C18H12N2Te2 (C2)

This crystal was derived from C18H12N2S2 (C2) by replacing S by Te.

How was it computed?
Our DFT code relaxed the cell in r2SCAN+D3(BJ), with our DFT code's soft PAW datasets, plane waves to 500 eV, Gaussian smearing of 0.02 eV. That geometry also served for the hybrid HSE06+D3(BJ) (our DFT code).

Computing times, on virtual CPUs of a shared AMD EPYC server
Method | k-points | One run
r2SCAN+D3(BJ) (our DFT code) | 4×4×4 | 2.5 min on 1 CPU
r2SCAN+D3(BJ) (VASP) | 4×4×4 | not given
mBEEF (VASP) | 4×4×4 | not given
GLLB-SC (GPAW) | 4×4×4 | not given
HSEsol (our DFT code) | 3×3×3 | 2.1 min on 2 CPUs
HSE06+D3(BJ) (our DFT code) | 3×3×3 | 2.1 min on 2 CPUs
One run is the wall time to compute the 34-atom cell from scratch, at fixed geometry with those k-points, plus any analysis of its bands, orbitals and charges, which differs between methods. Semilocal runs correct the energies, forces and stresses of HSEsol (our DFT code) and HSE06+D3(BJ) (our DFT code) for a coarse k-mesh, and a single run's time leaves them out.

The cell's proportions changed by 41% as it relaxed. Spin-orbit coupling is left out of the properties listed below, though the crystal holds Te. The formation energy's elemental references include diamond-cubic C. The HSE06+D3(BJ) k-mesh is coarse, which can put its gap about 0.05 eV off.

Where are the atoms?
Monoclinic, C2 (No. 5), with a = 18.358 Å, b = 5.806 Å, c = 7.933 Å, β = 115.2°
H 4c (0.0765, 0.861, 0.384), 4c (0.1858, 0.303, 0.124), 4c (0.3246, 0.011, 0.370), 4c (0.1080, 0.137, 0.636), 4c (0.2251, 0.943, 0.071), 4c (0.2845, 0.085, 0.625)
C 4c (0.1245, 0.066, 0.229), 4c (0.1071, 0.898, 0.076), 4c (0.1044, 0.023, 0.377), 4c (0.4635, 0.275, 0.014), 4c (0.1663, 0.269, 0.233), 4c (0.1610, 0.386, 0.519), 4c (0.1225, 0.180, 0.521), 4c (0.1681, 0.849, 0.011), 4c (0.1835, 0.429, 0.375)
N 4c (0.3409, 0.197, 0.116)
Te 4c (0.4505, 0.054, 0.205)

What does the calculation predict?
Method | Band gap (eV) | Formation energy (eV/atom) | Volume per atom (Å³) | Harmonic-mean electron mass (m_e)
r2SCAN+D3(BJ) | 2.45 | 0.087 | 11.25 | 1.111
HSE06+D3(BJ) | 3.05 | n/a | n/a | 1.060

In r2SCAN+D3(BJ) the gap is indirect; the valence edge is mainly Te p and C p. The machine-learned potential MACE-MPA-0+D3(BJ) has no result, as it relaxes the crystal to another structure.

What is known of its stability?
In r2SCAN+D3(BJ) it is unstable against its elements.